Ru3Fe2Ge2Si (Pbam)

The starting structure is that of Ru5Si3 (Pbam), with the Ru on one of its sites replaced by Fe, and the Si on one of its sites replaced by Ge.

Method
VASP relaxed the atoms and the lattice in PBE, with PBE PAW potentials (Si, Fe_pv, Ge_d, Ru_pv), a 520 eV cutoff, Gaussian smearing of 0.1 eV and 5×3×7 k-points along the computed cell's own vectors. The spins are collinear and spin–orbit coupling is left out, so no moment has an orbital part. An atom's moment is the part within a sphere round it, so the atoms' moments needn't add up to the cell's. In a test, such moments on V to Ni lay typically 0.2 to 0.4 μB from measured ordered moments. In a test, a search of spin orders like the one below ended with antiparallel spins for three in four known antiferromagnets, and with parallel ones for seven in eight ferromagnets.

Computing times, on virtual CPUs of a shared Intel Xeon server
Method | k-points | Work | Runs | Total CPU time
PBE (VASP) | 5×3×7 | 1 cell of 16 atoms, relaxed | 7 | 3.2 h
A total includes any relaxation, mostly from another method's geometry, and further runs for band edges, spin states, other properties or references, whose cells and meshes can differ.

The PBE formation energy is against the pure elements, each relaxed by the same method, and has no fitted corrections. In a test on known compounds, such values lay typically 0.05 eV per atom from measured enthalpies, and over 0.18 in one case of ten. It doesn't show whether the crystal is stable against other compounds.

Structure
The crystal is orthorhombic (Pbam). Its 16-atom cell in extended XYZ format, in Å:
16
Lattice="5.3489 0 0 0 9.9437 0 0 0 3.9693" pbc="T T T"
Si 0 0 0
Si 2.674 4.972 0
Fe 1.893 5.922 1.985
Fe 3.456 4.021 1.985
Fe 4.567 8.993 1.985
Fe 0.781 0.951 1.985
Ge 2.156 8.42 1.985
Ge 3.193 1.523 1.985
Ge 4.831 6.495 1.985
Ge 0.518 3.448 1.985
Ru 0 4.972 0
Ru 2.674 0 0
Ru 0.814 7.695 0
Ru 4.534 2.249 0
Ru 3.489 7.221 0
Ru 1.86 2.723 0

Spin moments in μB, in the same order of atoms:
PBE: 0.05 −0.05 1.69 1.69 −1.69 −1.69 0.01 0.01 −0.01 −0.01 0.01 −0.01 0.04 0.04 −0.04 −0.04

Results
Property | Method and value
Net spin moment of the 16-atom cell | PBE gives 0.00 μB
Formation energy | PBE gives −0.170 eV/atom
Volume | PBE gives 13.19 Å³ per atom

In PBE the state given has antiparallel spins that cancel, and no gap or one of under 0.1 eV. Its spins started with sizes of 3 μB on Fe. The crystal was first relaxed from a start with parallel spins, and two other patterns of signs were then tried at that geometry. The lower lay 35 meV per atom of Fe below the first state, so it was relaxed in its turn and is the one given. The first had parallel spins, with a net moment of 5.39 μB for this cell. An order that wasn't tried may lie lower. The relaxation kept the symmetry of the atoms and their starting spins. Any distortions of under 0.02 Å were then averaged out.